Relaxed structures: Sc4PdCu2Ga

Biaxial strain was applied to Sc4PdCu2Ga in the (11-20) plane. Positive strain is tensile. Indices refer to the conventional cell of the ordered crystal (R-3m). On the cubic axes of the simpler crystal in which Ga and Pd aren't told apart, (11-20) is of the type {110}. The atoms and the rest of the lattice relaxed, so that the only stress is the imposed one.

Sc4PdCu2Ga (R-3m), relaxed in PBEsol (VASP):
{"group": "R-3m", "cell": {"a": 4.598, "c": 22.599}, "sites": [["Cu", "6c", 0, 0, 0.2464], ["Ga", "3b", 0, 0, 0.5], ["Pd", "3a", 0, 0, 0], ["Sc", "6c", 0, 0, 0.1233], ["Sc", "6c", 0, 0, 0.3736]]}

Sc4PdCu2Ga (R-3m), -1% biaxial strain in the (11-20) plane, relaxed in r2SCAN (VASP):
{"group": "C2/m", "cell": {"a": 7.96, "b": 4.68, "c": 7.979, "beta": 109.42}, "sites": [["Cu", "4i", 0.2488, 0, 0.7418], ["Ga", "2d", 0, 0.5, 0.5], ["Pd", "2a", 0, 0, 0], ["Sc", "4i", 0.1227, 0, 0.3703], ["Sc", "4i", 0.1269, 0.5, 0.8791]]}

Sc4PdCu2Ga (R-3m), -1% biaxial strain in the (11-20) plane, relaxed in PBEsol (VASP):
{"group": "C2/m", "cell": {"a": 7.885, "b": 4.636, "c": 7.907, "beta": 109.41}, "sites": [["Cu", "4i", 0.2483, 0, 0.7396], ["Ga", "2d", 0, 0.5, 0.5], ["Pd", "2a", 0, 0, 0], ["Sc", "4i", 0.1225, 0, 0.37], ["Sc", "4i", 0.127, 0.5, 0.8792]]}

Sc4PdCu2Ga (R-3m), -0.5% biaxial strain in the (11-20) plane, relaxed in r2SCAN (VASP):
{"group": "C2/m", "cell": {"a": 8.0, "b": 4.661, "c": 8.019, "beta": 109.42}, "sites": [["Cu", "4i", 0.248, 0, 0.7418], ["Ga", "2d", 0, 0.5, 0.5], ["Pd", "2a", 0, 0, 0], ["Sc", "4i", 0.123, 0, 0.3703], ["Sc", "4i", 0.1266, 0.5, 0.879]]}

Sc4PdCu2Ga (R-3m), -0.5% biaxial strain in the (11-20) plane, relaxed in PBEsol (VASP):
{"group": "C2/m", "cell": {"a": 7.924, "b": 4.617, "c": 7.947, "beta": 109.41}, "sites": [["Cu", "4i", 0.2474, 0, 0.7394], ["Ga", "2d", 0, 0.5, 0.5], ["Pd", "2a", 0, 0, 0], ["Sc", "4i", 0.1229, 0, 0.37], ["Sc", "4i", 0.1267, 0.5, 0.8791]]}

Sc4PdCu2Ga (R-3m), +0.5% biaxial strain in the (11-20) plane, relaxed in r2SCAN (VASP):
{"group": "C2/m", "cell": {"a": 8.08, "b": 4.623, "c": 8.1, "beta": 109.42}, "sites": [["Cu", "4i", 0.2464, 0, 0.7415], ["Ga", "2d", 0, 0.5, 0.5], ["Pd", "2a", 0, 0, 0], ["Sc", "4i", 0.1238, 0, 0.3702], ["Sc", "4i", 0.126, 0.5, 0.8789]]}

Sc4PdCu2Ga (R-3m), +0.5% biaxial strain in the (11-20) plane, relaxed in PBEsol (VASP):
{"group": "C2/m", "cell": {"a": 8.004, "b": 4.579, "c": 8.027, "beta": 109.41}, "sites": [["Cu", "4i", 0.2453, 0, 0.7389], ["Ga", "2d", 0, 0.5, 0.5], ["Pd", "2a", 0, 0, 0], ["Sc", "4i", 0.1237, 0, 0.3698], ["Sc", "4i", 0.1261, 0.5, 0.879]]}

Sc4PdCu2Ga (R-3m), +1% biaxial strain in the (11-20) plane, relaxed in r2SCAN (VASP):
{"group": "C2/m", "cell": {"a": 8.121, "b": 4.604, "c": 8.14, "beta": 109.42}, "sites": [["Cu", "4i", 0.245, 0, 0.7412], ["Ga", "2d", 0, 0.5, 0.5], ["Pd", "2a", 0, 0, 0], ["Sc", "4i", 0.1243, 0, 0.3701], ["Sc", "4i", 0.1257, 0.5, 0.8789]]}

Sc4PdCu2Ga (R-3m), +1% biaxial strain in the (11-20) plane, relaxed in PBEsol (VASP):
{"group": "C2/m", "cell": {"a": 8.044, "b": 4.561, "c": 8.067, "beta": 109.41}, "sites": [["Cu", "4i", 0.2442, 0, 0.7386], ["Ga", "2d", 0, 0.5, 0.5], ["Pd", "2a", 0, 0, 0], ["Sc", "4i", 0.1241, 0, 0.3697], ["Sc", "4i", 0.1258, 0.5, 0.879]]}

Sc4PdCu2Ga (R-3m), +1% biaxial strain in the (11-20) plane, other dimensions held, relaxed in r2SCAN (VASP):
{"group": "C2/m", "cell": {"a": 8.121, "b": 4.642, "c": 8.14, "beta": 109.42}, "sites": [["Cu", "4i", 0.2463, 0, 0.7418], ["Ga", "2d", 0, 0.5, 0.5], ["Pd", "2a", 0, 0, 0], ["Sc", "4i", 0.1238, 0, 0.37], ["Sc", "4i", 0.1261, 0.5, 0.8791]]}

Sc4PdCu2Ga (R-3m), +1% biaxial strain in the (11-20) plane, other dimensions held, relaxed in PBEsol (VASP):
{"group": "C2/m", "cell": {"a": 8.044, "b": 4.598, "c": 8.067, "beta": 109.41}, "sites": [["Cu", "4i", 0.2451, 0, 0.7389], ["Ga", "2d", 0, 0.5, 0.5], ["Pd", "2a", 0, 0, 0], ["Sc", "4i", 0.1237, 0, 0.3696], ["Sc", "4i", 0.1261, 0.5, 0.8792]]}
